Relaxed structures: TaPbS2

In TaPbS2, one Pb atom in 8 was replaced by As, Sb or Bi. All runs used one cell of 32 atoms, in which the atoms and the lattice relaxed.

TaPbS2 (P63/mmc), relaxed in PBEsol (VASP):
{"group": "P6_3/mmc", "cell": {"a": 3.326, "c": 17.783}, "sites": [["Pb", "2a", 0, 0, 0], ["S", "4e", 0, 0, 0.1633], ["Ta", "2c", "1/3", "2/3", 0.25]]}

As substituting for Pb in TaPbS2 (P63/mmc), 1 in 8, relaxed in PBEsol (VASP) (doubtful: the cells may differ in a second way, such as a distortion that only some of them made, so their differences needn't come from the stated change):
32
Lattice="6.6249 0.0002 -0.0017 -3.3123 5.7373 0.0024 -0.0046 0.0047 17.6914" pbc="T T T"
As 6.617 0.01 0.337
S 3.303 0.025 2.831
S 6.612 0.017 2.801
S 1.648 2.879 2.832
S 4.947 2.885 2.831
Ta -0.014 1.936 4.364
Ta 3.3 1.929 4.381
Ta -1.662 4.796 4.366
Ta 1.638 4.793 4.365
S 3.301 0.013 5.924
S 6.612 0.016 5.9
S -1.666 2.888 5.926
S 1.64 2.885 5.925
Pb 3.311 0.004 8.845
Pb 1.659 2.868 8.846
Pb 4.965 2.867 8.844
Pb -3.314 5.738 8.79
S 1.675 2.848 11.741
S 4.968 2.851 11.739
S -3.303 5.723 11.716
S 0.011 5.734 11.742
Ta 1.638 0.924 13.286
Ta 5.008 0.927 13.285
Ta 0.01 3.81 13.271
Ta 3.322 3.843 13.287
S 1.663 2.85 14.81
S -1.647 2.858 14.812
S 0.016 5.721 14.811
S -3.302 5.723 14.886
Pb 3.557 0.011 17.675
Pb 1.515 2.66 17.677
Pb -1.795 3.106 17.68

Sb substituting for Pb in TaPbS2 (P63/mmc), 1 in 8, relaxed in PBEsol (VASP):
{"group": "P-3m1", "cell": {"a": 6.642, "c": 17.729}, "sites": [["Pb", "1b", 0, 0, 0.5], ["Pb", "3e", 0, 0.5, 0], ["Pb", "3f", 0, 0.5, 0.5], ["S", "2c", 0, 0, 0.1602], ["S", "2c", 0, 0, 0.3359], ["S", "6i", 0.0007, 0.5003, 0.8378], ["S", "6i", 0.0009, 0.5004, 0.336], ["Sb", "1a", 0, 0, 0], ["Ta", "2d", "1/3", "2/3", 0.7508], ["Ta", "6i", 0.166, 0.332, 0.2485]]}

Bi substituting for Pb in TaPbS2 (P63/mmc), 1 in 8, relaxed in PBEsol (VASP):
{"group": "P-3m1", "cell": {"a": 6.649, "c": 17.765}, "sites": [["Bi", "1a", 0, 0, 0], ["Pb", "1b", 0, 0, 0.5], ["Pb", "3e", 0, 0.5, 0], ["Pb", "3f", 0, 0.5, 0.5], ["S", "2c", 0, 0, 0.162], ["S", "2c", 0, 0, 0.3361], ["S", "6i", 0.0003, 0.5002, 0.3363], ["S", "6i", 0.0004, 0.5002, 0.8373], ["Ta", "2d", "1/3", "2/3", 0.7505], ["Ta", "6i", 0.1666, 0.3331, 0.2492]]}
